Relaxed structures: LaScAl4

In LaScAl4, one Sc atom in 4 was replaced by Zr or W. All runs used one cell of 24 atoms, in which the atoms and the lattice relaxed.

LaScAl4 (F-43m), relaxed in r2SCAN (VASP):
{"group": "F-43m", "cell": {"a": 7.876}, "sites": [["Al", "16e", 0.1248, 0.1248, 0.3752], ["La", "4a", 0, 0, 0], ["Sc", "4d", 0.25, 0.25, 0.75]]}

LaScAl4 (F-43m), relaxed in PBEsol (GPAW):
{"group": "F-43m", "cell": {"a": 7.834}, "sites": [["Al", "16e", 0.1248, 0.1248, 0.3752], ["La", "4a", 0, 0, 0], ["Sc", "4d", 0.25, 0.25, 0.75]]}

LaScAl4 (F-43m), relaxed in MS-B86bl (VASP):
{"group": "F-43m", "cell": {"a": 7.909}, "sites": [["Al", "16e", 0.1249, 0.1249, 0.3751], ["La", "4a", 0, 0, 0], ["Sc", "4d", 0.25, 0.25, 0.75]]}

LaScAl4 (F-43m), relaxed in rMS-RPBEl (VASP):
{"group": "F-43m", "cell": {"a": 7.919}, "sites": [["Al", "16e", 0.1249, 0.1249, 0.3751], ["La", "4a", 0, 0, 0], ["Sc", "4d", 0.25, 0.25, 0.75]]}

Zr substituting for Sc in LaScAl4 (F-43m), 1 in 4, relaxed in r2SCAN (VASP):
{"group": "P-43m", "cell": {"a": 7.865}, "sites": [["Al", "4e", 0.1262, 0.1262, 0.1262], ["Al", "12i", 0.1279, 0.3764, 0.3764], ["La", "4e", 0.2477, 0.2477, 0.7523], ["Sc", "3d", 0, 0, 0.5], ["Zr", "1b", 0.5, 0.5, 0.5]]}

Zr substituting for Sc in LaScAl4 (F-43m), 1 in 4, relaxed in PBEsol (GPAW):
{"group": "P-43m", "cell": {"a": 7.823}, "sites": [["Al", "4e", 0.1261, 0.1261, 0.1261], ["Al", "12i", 0.1278, 0.3764, 0.3764], ["La", "4e", 0.2477, 0.2477, 0.7523], ["Sc", "3d", 0, 0, 0.5], ["Zr", "1b", 0.5, 0.5, 0.5]]}

Zr substituting for Sc in LaScAl4 (F-43m), 1 in 4, relaxed in rMS-RPBEl (VASP):
{"group": "P-43m", "cell": {"a": 7.904}, "sites": [["Al", "4e", 0.126, 0.126, 0.126], ["Al", "12i", 0.1278, 0.3764, 0.3764], ["La", "4e", 0.248, 0.248, 0.752], ["Sc", "3d", 0, 0, 0.5], ["Zr", "1b", 0.5, 0.5, 0.5]]}
